Relaxed structures: Ni3ZnAl2

In Ni3ZnAl2, every Ni atom was replaced by Cu or Au. Each began in the structure of Ni3ZnAl2, and the atoms and the lattice relaxed within its symmetry.

Ni3ZnAl2 (P4/mmm), relaxed in LDA (VASP):
{"group": "P4/mmm", "cell": {"a": 2.832, "c": 8.469}, "sites": [["Al", "2h", 0.5, 0.5, 0.1681], ["Ni", "1a", 0, 0, 0], ["Ni", "2g", 0, 0, 0.3306], ["Zn", "1d", 0.5, 0.5, 0.5]]}

Ni3ZnAl2 (P4/mmm), relaxed in HISS (our DFT code):
{"group": "P4/mmm", "cell": {"a": 2.849, "c": 8.597}, "sites": [["Al", "2h", 0.5, 0.5, 0.1669], ["Ni", "1a", 0, 0, 0], ["Ni", "2g", 0, 0, 0.3251], ["Zn", "1d", 0.5, 0.5, 0.5]]}

Ni3ZnAl2 (P4/mmm), relaxed in HSE06 (our DFT code):
{"group": "P4/mmm", "cell": {"a": 2.86, "c": 8.643}, "sites": [["Al", "2h", 0.5, 0.5, 0.1667], ["Ni", "1a", 0, 0, 0], ["Ni", "2g", 0, 0, 0.3251], ["Zn", "1d", 0.5, 0.5, 0.5]]}

Cu3ZnAl2 (P4/mmm), unstable to distortion according to a learned potential, relaxed in PBEsol (our DFT code):
{"group": "P4/mmm", "cell": {"a": 3.007, "c": 8.4}, "sites": [["Al", "2h", 0.5, 0.5, 0.1697], ["Cu", "1a", 0, 0, 0], ["Cu", "2g", 0, 0, 0.334], ["Zn", "1d", 0.5, 0.5, 0.5]]}

Cu3ZnAl2 (P4/mmm), unstable to distortion according to a learned potential, relaxed in LDA (VASP):
{"group": "P4/mmm", "cell": {"a": 2.98, "c": 8.317}, "sites": [["Al", "2h", 0.5, 0.5, 0.17], ["Cu", "1a", 0, 0, 0], ["Cu", "2g", 0, 0, 0.3347], ["Zn", "1d", 0.5, 0.5, 0.5]]}

Cu3ZnAl2 (P4/mmm), unstable to distortion according to a learned potential, relaxed in GAM (VASP):
{"group": "P4/mmm", "cell": {"a": 3.05, "c": 8.669}, "sites": [["Al", "2h", 0.5, 0.5, 0.1672], ["Cu", "1a", 0, 0, 0], ["Cu", "2g", 0, 0, 0.3306], ["Zn", "1d", 0.5, 0.5, 0.5]]}

Cu3ZnAl2 (P4/mmm), unstable to distortion according to a learned potential, relaxed in r2SCAN+rVV10 (our DFT code):
{"group": "P4/mmm", "cell": {"a": 2.994, "c": 8.439}, "sites": [["Al", "2h", 0.5, 0.5, 0.1696], ["Cu", "1a", 0, 0, 0], ["Cu", "2g", 0, 0, 0.3338], ["Zn", "1d", 0.5, 0.5, 0.5]]}

Cu3ZnAl2 (P4/mmm), unstable to distortion according to a learned potential, relaxed in HISS (our DFT code):
{"group": "P4/mmm", "cell": {"a": 2.999, "c": 8.652}, "sites": [["Al", "2h", 0.5, 0.5, 0.1695], ["Cu", "1a", 0, 0, 0], ["Cu", "2g", 0, 0, 0.3326], ["Zn", "1d", 0.5, 0.5, 0.5]]}

Cu3ZnAl2 (P4/mmm), unstable to distortion according to a learned potential, relaxed in HSE06 (our DFT code):
{"group": "P4/mmm", "cell": {"a": 3.012, "c": 8.666}, "sites": [["Al", "2h", 0.5, 0.5, 0.1693], ["Cu", "1a", 0, 0, 0], ["Cu", "2g", 0, 0, 0.3321], ["Zn", "1d", 0.5, 0.5, 0.5]]}

Au3ZnAl2 (P4/mmm), unstable to distortion according to a learned potential, relaxed in PBEsol (our DFT code):
{"group": "P4/mmm", "cell": {"a": 3.282, "c": 8.776}, "sites": [["Al", "2h", 0.5, 0.5, 0.17], ["Au", "1a", 0, 0, 0], ["Au", "2g", 0, 0, 0.3305], ["Zn", "1d", 0.5, 0.5, 0.5]]}

Au3ZnAl2 (P4/mmm), unstable to distortion according to a learned potential, relaxed in LDA (VASP):
{"group": "P4/mmm", "cell": {"a": 3.26, "c": 8.705}, "sites": [["Al", "2h", 0.5, 0.5, 0.1703], ["Au", "1a", 0, 0, 0], ["Au", "2g", 0, 0, 0.331], ["Zn", "1d", 0.5, 0.5, 0.5]]}

Au3ZnAl2 (P4/mmm), unstable to distortion according to a learned potential, relaxed in GAM (VASP):
{"group": "P4/mmm", "cell": {"a": 3.291, "c": 9.211}, "sites": [["Al", "2h", 0.5, 0.5, 0.167], ["Au", "1a", 0, 0, 0], ["Au", "2g", 0, 0, 0.3294], ["Zn", "1d", 0.5, 0.5, 0.5]]}

Au3ZnAl2 (P4/mmm), unstable to distortion according to a learned potential, relaxed in r2SCAN+rVV10 (our DFT code):
{"group": "P4/mmm", "cell": {"a": 3.275, "c": 8.807}, "sites": [["Al", "2h", 0.5, 0.5, 0.1694], ["Au", "1a", 0, 0, 0], ["Au", "2g", 0, 0, 0.3305], ["Zn", "1d", 0.5, 0.5, 0.5]]}

Au3ZnAl2 (P4/mmm), unstable to distortion according to a learned potential, relaxed in HISS (our DFT code):
{"group": "P4/mmm", "cell": {"a": 3.236, "c": 9.1}, "sites": [["Al", "2h", 0.5, 0.5, 0.1703], ["Au", "1a", 0, 0, 0], ["Au", "2g", 0, 0, 0.3284], ["Zn", "1d", 0.5, 0.5, 0.5]]}

Au3ZnAl2 (P4/mmm), unstable to distortion according to a learned potential, relaxed in HSE06 (our DFT code):
{"group": "P4/mmm", "cell": {"a": 3.252, "c": 9.093}, "sites": [["Al", "2h", 0.5, 0.5, 0.1701], ["Au", "1a", 0, 0, 0], ["Au", "2g", 0, 0, 0.3282], ["Zn", "1d", 0.5, 0.5, 0.5]]}

Au3ZnAl2 (P4/mmm), held on the lattice of Ni3ZnAl2, relaxed in r2SCAN (our DFT code):
{"group": "P4/mmm", "cell": {"a": 2.856, "c": 8.592}, "sites": [["Al", "2h", 0.5, 0.5, 0.1689], ["Au", "1a", 0, 0, 0], ["Au", "2g", 0, 0, 0.3314], ["Zn", "1d", 0.5, 0.5, 0.5]]}

Au3ZnAl2 (P4/mmm), held on the lattice of Ni3ZnAl2, relaxed in PBEsol (our DFT code):
{"group": "P4/mmm", "cell": {"a": 2.857, "c": 8.557}, "sites": [["Al", "2h", 0.5, 0.5, 0.169], ["Au", "1a", 0, 0, 0], ["Au", "2g", 0, 0, 0.3316], ["Zn", "1d", 0.5, 0.5, 0.5]]}

Au3ZnAl2 (P4/mmm), held on the lattice of Ni3ZnAl2, relaxed in LDA (VASP):
{"group": "P4/mmm", "cell": {"a": 2.831, "c": 8.471}, "sites": [["Al", "2h", 0.5, 0.5, 0.169], ["Au", "1a", 0, 0, 0], ["Au", "2g", 0, 0, 0.3316], ["Zn", "1d", 0.5, 0.5, 0.5]]}

Au3ZnAl2 (P4/mmm), held on the lattice of Ni3ZnAl2, relaxed in GAM (VASP):
{"group": "P4/mmm", "cell": {"a": 2.89, "c": 8.731}, "sites": [["Al", "2h", 0.5, 0.5, 0.1683], ["Au", "1a", 0, 0, 0], ["Au", "2g", 0, 0, 0.3316], ["Zn", "1d", 0.5, 0.5, 0.5]]}

Au3ZnAl2 (P4/mmm), held on the lattice of Ni3ZnAl2, relaxed in r2SCAN+rVV10 (our DFT code):
{"group": "P4/mmm", "cell": {"a": 2.849, "c": 8.565}, "sites": [["Al", "2h", 0.5, 0.5, 0.169], ["Au", "1a", 0, 0, 0], ["Au", "2g", 0, 0, 0.3316], ["Zn", "1d", 0.5, 0.5, 0.5]]}

Au3ZnAl2 (P4/mmm), held on the lattice of Ni3ZnAl2, relaxed in HISS (our DFT code):
{"group": "P4/mmm", "cell": {"a": 2.847, "c": 8.604}, "sites": [["Al", "2h", 0.5, 0.5, 0.1684], ["Au", "1a", 0, 0, 0], ["Au", "2g", 0, 0, 0.3308], ["Zn", "1d", 0.5, 0.5, 0.5]]}

Au3ZnAl2 (P4/mmm), held on the lattice of Ni3ZnAl2, relaxed in HSE06 (our DFT code):
{"group": "P4/mmm", "cell": {"a": 2.86, "c": 8.644}, "sites": [["Al", "2h", 0.5, 0.5, 0.1685], ["Au", "1a", 0, 0, 0], ["Au", "2g", 0, 0, 0.3309], ["Zn", "1d", 0.5, 0.5, 0.5]]}
